Relaxed structures: CuSn4

The outermost plane of Sn on both faces of a (110) film of CuSn4 was replaced by Al, In or Au. The film has 15 atoms in its cell. They relaxed, at the in-plane lattice that an earlier step gave it.

A (110) film of CuSn4, about 8 Å thick, relaxed in PBEsol:
15
Lattice="6.28 0 0 0 6.6939 0 0 0 20.7439" pbc="T T F"
Sn 1.427 5.655 6.817
Sn 4.356 5.633 7.587
Sn 4.116 2.138 7.812
Cu 6.169 3.771 8.008
Sn 1.114 1.45 8.416
Sn 2.006 4.418 9.453
Sn 5.08 0.401 10.273
Cu 3.021 2.176 10.372
Sn 5.08 3.952 10.471
Sn 2.006 6.628 11.291
Sn 1.114 2.903 12.329
Cu 6.169 0.582 12.736
Sn 4.116 2.215 12.932
Sn 4.356 5.413 13.158
Sn 1.427 5.392 13.927

A (110) film of CuSn4, about 8 Å thick, with Al for the outermost Sn, relaxed in PBEsol:
15
Lattice="6.28 0 0 0 6.6939 0 0 0 20.1103" pbc="T T F"
Sn 4.509 5.415 6.504
Al 1.707 5.375 7.312
Sn 1.687 1.591 7.532
Cu 6.227 3.618 7.557
Sn 4.802 1.336 7.996
Sn 4.219 4.355 9.221
Sn 1.099 4.028 9.907
Cu 3.054 2.176 10.055
Sn 1.099 0.325 10.203
Sn 4.219 6.692 10.889
Sn 4.802 3.016 12.114
Cu 6.227 0.735 12.553
Sn 1.687 2.761 12.578
Al 1.707 5.672 12.798
Sn 4.509 5.631 13.606

A (110) film of CuSn4, about 8 Å thick, with In for the outermost Sn, relaxed in PBEsol:
15
Lattice="6.28 0 0 0 6.6939 0 0 0 20.1103" pbc="T T F"
In 1.356 5.609 6.293
Sn 4.31 5.522 7.188
Sn 4.194 1.923 7.474
Cu 6.16 3.697 7.661
Sn 1.179 1.416 8.094
Sn 2.01 4.415 9.073
Sn 5.045 0.353 10.041
Cu 3.043 2.176 10.055
Sn 5.045 3.999 10.07
Sn 2.01 6.631 11.037
Sn 1.179 2.937 12.016
Cu 6.16 0.655 12.45
Sn 4.194 2.429 12.636
Sn 4.31 5.524 12.922
In 1.356 5.438 13.818

A (110) film of CuSn4, about 8 Å thick, with Au for the outermost Sn, relaxed in PBEsol:
15
Lattice="6.28 0 0 0 6.6939 0 0 0 20.1103" pbc="T T F"
Sn 4.453 5.695 7.281
Au 1.644 5.611 7.373
Sn 4.238 2.042 7.464
Sn 1.341 1.625 7.575
Cu 6.137 3.759 7.641
Sn 1.54 4.108 9.702
Sn 4.865 4.047 10.045
Sn 4.865 0.305 10.065
Cu 3.117 2.176 10.055
Sn 1.54 0.245 10.409
Cu 6.137 0.593 12.47
Sn 1.341 2.728 12.536
Sn 4.238 2.31 12.647
Au 1.644 5.436 12.737
Sn 4.453 5.351 12.829
